Relaxed structures: ZrTi6N7

A uniaxial stress strained ZrTi6N7 along [1-100]. Positive strain is tensile. Indices refer to the conventional cell of the ordered crystal (R-3m). On the cubic axes of the simpler crystal in which Ti and Zr aren't told apart, [1-100] is of the type <211>. The atoms and the rest of the lattice relaxed, so that the only stress is the imposed one.

ZrTi6N7 (R-3m), relaxed in LAK (VASP):
{"group": "R-3m", "cell": {"a": 3.061, "c": 52.561}, "sites": [["N", "3a", 0, 0, 0], ["N", "6c", 0, 0, 0.1395], ["N", "6c", 0, 0, 0.2867], ["N", "6c", 0, 0, 0.4266], ["Ti", "6c", 0, 0, 0.07], ["Ti", "6c", 0, 0, 0.2166], ["Ti", "6c", 0, 0, 0.3567], ["Zr", "3b", 0, 0, 0.5]]}

ZrTi6N7 (R-3m), -0.75% uniaxial strain along [1-100], relaxed in PBE (Quantum ESPRESSO):
{"group": "C2/m", "cell": {"a": 5.227, "b": 3.045, "c": 17.51, "beta": 95.63}, "sites": [["N", "2a", 0, 0, 0], ["N", "4i", 0.0738, 0.5, 0.7204], ["N", "4i", 0.139, 0, 0.4184], ["N", "4i", 0.2131, 0.5, 0.1398], ["Ti", "4i", 0.0698, 0, 0.2098], ["Ti", "4i", 0.1434, 0.5, 0.93], ["Ti", "4i", 0.2172, 0, 0.6501], ["Zr", "2d", 0, 0.5, 0.5]]}

ZrTi6N7 (R-3m), +0.75% uniaxial strain along [1-100], relaxed in PBE (Quantum ESPRESSO):
{"group": "C2/m", "cell": {"a": 5.306, "b": 3.036, "c": 17.441, "beta": 95.89}, "sites": [["N", "2a", 0, 0, 0], ["N", "4i", 0.0731, 0.5, 0.7204], ["N", "4i", 0.14, 0, 0.4187], ["N", "4i", 0.2134, 0.5, 0.1398], ["Ti", "4i", 0.0701, 0, 0.2099], ["Ti", "4i", 0.1432, 0.5, 0.93], ["Ti", "4i", 0.2162, 0, 0.65], ["Zr", "2d", 0, 0.5, 0.5]]}

ZrTi6N7 (R-3m), +1.5% uniaxial strain along [1-100], relaxed in PBE (Quantum ESPRESSO):
{"group": "C2/m", "cell": {"a": 5.345, "b": 3.031, "c": 17.409, "beta": 95.99}, "sites": [["N", "2a", 0, 0, 0], ["N", "4i", 0.0728, 0.5, 0.7203], ["N", "4i", 0.1406, 0, 0.4189], ["N", "4i", 0.2136, 0.5, 0.1398], ["Ti", "4i", 0.0704, 0, 0.2099], ["Ti", "4i", 0.1432, 0.5, 0.93], ["Ti", "4i", 0.2158, 0, 0.65], ["Zr", "2d", 0, 0.5, 0.5]]}

ZrTi6N7 (R-3m), +1.5% uniaxial strain along [1-100], relaxed in LAK (VASP):
{"group": "C2/m", "cell": {"a": 5.381, "b": 3.052, "c": 17.54, "beta": 95.99}, "sites": [["N", "2a", 0, 0, 0], ["N", "4i", 0.0712, 0.5, 0.7203], ["N", "4i", 0.1413, 0, 0.4187], ["N", "4i", 0.2149, 0.5, 0.1399], ["Ti", "4i", 0.0723, 0, 0.21], ["Ti", "4i", 0.1422, 0.5, 0.9299], ["Ti", "4i", 0.2142, 0, 0.6501], ["Zr", "2d", 0, 0.5, 0.5]]}

ZrTi6N7 (R-3m), +1.5% uniaxial strain along [1-100], other dimensions held, relaxed in PBE (Quantum ESPRESSO):
{"group": "C2/m", "cell": {"a": 5.345, "b": 3.04, "c": 17.478, "beta": 95.85}, "sites": [["N", "2a", 0, 0, 0], ["N", "4i", 0.0728, 0.5, 0.7203], ["N", "4i", 0.1405, 0, 0.4189], ["N", "4i", 0.2136, 0.5, 0.1399], ["Ti", "4i", 0.0704, 0, 0.2099], ["Ti", "4i", 0.1432, 0.5, 0.93], ["Ti", "4i", 0.2158, 0, 0.65], ["Zr", "2d", 0, 0.5, 0.5]]}
